Relaxed structures: Sr2PdNiAs4

In Sr2PdNiAs4, one Pd atom in 4 was replaced by Ag or Cd. All runs used one cell of 32 atoms, in which the atoms and the lattice relaxed.

Sr2PdNiAs4 (Pm), relaxed in PBEsol:
{"group": "Pm", "cell": {"a": 4.431, "b": 4.441, "c": 8.612, "beta": 104.88}, "sites": [["As", "1a", 0.3508, 0, 0.6972], ["As", "1a", 0.6491, 0, 0.2972], ["As", "1b", 0.1493, 0.5, 0.2993], ["As", "1b", 0.427, 0.5, 0.8584], ["Ni", "1a", 0.2088, 0, 0.4172], ["Pd", "1b", 0.5773, 0.5, 0.1546], ["Sr", "1a", 0, 0, 0.001], ["Sr", "1b", 0.7885, 0.5, 0.5766]]}

Sr2PdNiAs4 (Pm), relaxed in HSE06:
{"group": "Pm", "cell": {"a": 4.481, "b": 4.423, "c": 8.722, "beta": 104.88}, "sites": [["As", "1a", 0.351, 0, 0.7012], ["As", "1a", 0.6514, 0, 0.3006], ["As", "1b", 0.5706, 0.5, 0.1426], ["As", "1b", 0.8505, 0.5, 0.702], ["Ni", "1a", 0.7927, 0, 0.5852], ["Pd", "1b", 0.4224, 0.5, 0.8458], ["Sr", "1a", 0.9987, 0, 0.9982], ["Sr", "1b", 0.2117, 0.5, 0.4227]]}

Ag substituting for Pd in Sr2PdNiAs4 (Pm), 1 in 4, relaxed in PBEsol:
32
Lattice="9.0957 0 0 4.5478 2.1895 8.286 -4.5478 -8.7647 0.0018" pbc="T T T"
Sr -0.01 -4.377 0.008
Sr 4.558 -4.377 0.008
Sr 0.012 -0.004 0.003
Sr 4.536 -0.004 0.003
Ag 2.274 -6.574 1.17
Pd -2.274 -6.57 1.274
Pd 2.274 -2.191 1.272
Pd 6.822 -2.191 1.281
As 0.002 -2.195 2.428
As 4.546 -2.195 2.428
As -0.046 -6.575 2.464
As 4.594 -6.575 2.464
As 6.822 -4.383 2.525
As 2.274 -4.335 2.54
As 2.274 0.001 2.508
As 6.822 -0.041 2.543
Ni 0.001 -4.38 3.474
Ni 4.547 -4.38 3.474
Ni 4.537 -0.007 3.471
Ni 9.107 -0.007 3.471
Sr 2.274 -6.576 4.777
Sr 6.822 -6.592 4.789
Sr 2.274 -2.177 4.791
Sr 6.822 -2.189 4.784
As 4.511 -4.38 5.825
As 9.132 -4.38 5.825
As 4.545 -0.012 5.83
As 9.098 -0.012 5.83
As 6.822 -4.388 6.947
As 2.274 -4.38 7.08
As 6.822 0.017 7.078
As 11.37 -0.004 7.089

Ag substituting for Pd in Sr2PdNiAs4 (Pm), 1 in 4, relaxed in HSE06:
32
Lattice="8.8971 0 0 4.4486 2.238 8.4758 -4.4486 -8.9567 0.0012" pbc="T T T"
Sr -0.012 -4.474 0.023
Sr 4.46 -4.474 0.023
Sr 0.012 -0.004 0.017
Sr 4.437 -0.004 0.017
Ag 2.224 -6.727 1.148
Pd -2.224 -6.707 1.299
Pd 2.224 -2.244 1.293
Pd 6.673 -2.234 1.316
As 2.224 -4.418 2.543
As 0.005 -2.243 2.537
As 4.444 -2.243 2.537
As 2.224 0.014 2.515
As -0.034 -6.716 2.571
As 4.483 -6.716 2.571
As 6.673 -4.491 2.552
As 6.673 -0.057 2.565
Ni 0.014 -4.468 3.517
Ni 4.435 -4.468 3.517
Ni 4.425 -0.01 3.511
Ni 8.92 -0.01 3.511
Sr 2.224 -6.72 4.895
Sr 6.673 -6.727 4.922
Sr 6.673 -2.251 4.905
Sr 2.224 -2.225 4.902
As 4.342 -4.476 5.951
As 9.003 -4.476 5.951
As 4.445 -0.015 5.952
As 8.901 -0.015 5.952
As 6.673 -4.481 7.092
As 2.224 -4.473 7.288
As 6.673 0.033 7.27
As 11.121 -0.022 7.29

Cd substituting for Pd in Sr2PdNiAs4 (Pm), 1 in 4, relaxed in PBEsol:
32
Lattice="9.149 0 0 4.5745 2.1961 8.2894 -4.5745 -8.7873 0.0008" pbc="T T T"
Sr -0.046 -4.372 0.004
Sr 4.62 -4.372 0.004
Cd 2.287 -6.589 1.166
Pd -2.287 -6.586 1.26
Pd 2.287 -2.214 1.258
Pd 6.862 -2.181 1.271
As 0.003 -2.197 2.424
As 4.571 -2.197 2.424
As -0.088 -6.59 2.49
As 4.662 -6.59 2.49
As 6.862 -4.386 2.515
As 2.287 -0.009 2.495
As 2.287 -4.313 2.576
As 6.862 -0.074 2.576
Ni -0.002 -4.384 3.474
Ni 4.576 -4.384 3.474
Ni 4.56 -0.01 3.475
Ni 9.163 -0.01 3.475
Sr 2.287 -6.597 4.792
Sr 6.862 -6.62 4.79
Sr 2.287 -2.166 4.796
Sr 6.862 -2.199 4.789
As 4.514 -4.385 5.829
As 9.209 -4.385 5.829
As 4.57 -0.009 5.844
As 9.154 -0.009 5.844
As 6.862 -4.41 6.896
As 2.287 -4.393 7.073
As 6.862 0.008 7.068
As 11.436 -0.003 7.084
Sr 4.621 2.174 8.288
Sr 9.103 2.174 8.288

Cd substituting for Pd in Sr2PdNiAs4 (Pm), 1 in 4, relaxed in HSE06:
32
Lattice="8.9736 0 0 4.4868 2.2512 8.4423 -4.4868 -9.0043 -0.0001" pbc="T T T"
Sr -0.049 -4.474 0.018
Sr 4.536 -4.474 0.018
Sr 0.047 -0.031 0.012
Sr 4.44 -0.031 0.012
Cd 2.243 -6.763 1.166
Pd -2.243 -6.737 1.302
Pd 2.243 -2.266 1.298
Pd 6.73 -2.238 1.326
As 0.005 -2.252 2.508
As 4.482 -2.252 2.508
As 2.243 0.011 2.501
As -0.064 -6.744 2.569
As 4.55 -6.744 2.569
As 6.73 -4.515 2.55
As 2.243 -4.41 2.565
As 6.73 -0.092 2.589
Ni 0.014 -4.487 3.492
Ni 4.472 -4.487 3.492
Ni 4.456 -0.013 3.478
Ni 9.005 -0.013 3.478
Sr 2.243 -6.758 4.882
Sr 6.73 -6.776 4.901
Sr 6.73 -2.263 4.884
Sr 2.243 -2.222 4.878
As 0.145 -4.487 5.929
As 4.342 -4.487 5.929
As 4.484 -0.005 5.926
As 8.977 -0.005 5.926
As 6.73 -4.514 7.022
As 6.73 0.017 7.238
As 2.243 -4.505 7.262
As 11.217 -0.029 7.263
